Computed properties of Sc4FeRu3 (Im-3m)

Sc4FeRu3 was modelled from ScCo (Pm-3m) by replacing Co by Fe, then replacing 75% of the Fe by Ru in an ordered pattern.

How was it computed?
Our DFT code relaxed the cell in PBEsol, with our DFT code's soft PAW datasets, plane waves to 420 eV, Gaussian smearing of 0.1 eV. A copy was also relaxed with the hybrid HSE06 (our DFT code) and the machine-learned potential MACE-MPA-0.

Computing times, on virtual CPUs of a shared AMD EPYC server
Method | k-points | One run
PBEsol (our DFT code) | 8×8×8 | 32 s on 1 CPU
r2SCAN (our DFT code) | 8×8×8 | 46 s on 1 CPU
MS0 (VASP) | 8×8×8 | not given
HSE06 (our DFT code) | 7×7×7 | 45 s on 12 CPUs
MACE-MPA-0 | n/a | under 1 s on 1 CPU
PBEsol+DMFT (w2dynamics) | 12×12×12 | not given
One run is the wall time to compute the 8-atom cell from scratch, at fixed geometry with those k-points, plus any analysis of its bands, orbitals and charges, which differs between methods. DMFT's k-points and times are for primitive cells, which can have fewer atoms, and one run covers its bands and all the iterations of its loop.

HSE06 tends to make a metal's bands too wide and its moments too large, so a GGA is often nearer to measurement. Bulk Sc4FeRu3 was computed with parallel spins. At its relaxed geometry under PBEsol, the lower of two antiparallel starts ends about 45 meV per magnetic atom higher, and no other order was tried.

What does the calculation predict?
Property | Method and value
Formation energy (eV/atom) | PBEsol gives −0.382, MACE-MPA-0 gives −0.418
Spin moment per atom (μB) | PBEsol gives 0.22, HSE06 gives 0.40
Volume per atom (Å³) | PBEsol gives 15.74, MACE-MPA-0 gives 16.41
Bulk modulus (GPa) | PBEsol gives 139, MACE-MPA-0 gives 133

It has no band gap in PBEsol, and the states at the Fermi level are mainly Fe d, Ru d and Sc d. It has none in HSE06 either. Dynamical mean-field theory (PBEsol+DMFT in w2dynamics; U = 6.6 eV and J = 0.82 eV on Fe d; U = 4.7 eV and J = 0.62 eV on Ru d) describes the paramagnet at 600 K. Such results depend on U and J. The paramagnet is a metal whose quasiparticles are damped, so its mass enhancement is rough. It has a mass enhancement of 1.9 and unscreened d moments of up to 1.4 μB.

What is known of its stability?
At 0 K, PBEsol finds no imaginary vibration at the zone centre.

Where are the atoms?
The crystal is cubic (Im-3m). Its primitive cell in JSON:
{"lattice_angstrom": [[3.1574, 3.1574, 3.1574], [-3.1574, 3.1574, -3.1574], [-3.1574, -3.1574, 3.1574]], "species": ["Sc", "Sc", "Sc", "Sc", "Ru", "Ru", "Ru", "Fe"], "fractional": [[0.0, 0.0, 0.0], [0.0, 0.5, 0.5], [0.5, 0.0, 0.5], [0.5, 0.5, 0.0], [0.5, 0.0, 0.0], [0.5, 0.5, 0.5], [0.0, 0.0, 0.5], [0.0, 0.5, 0.0]]}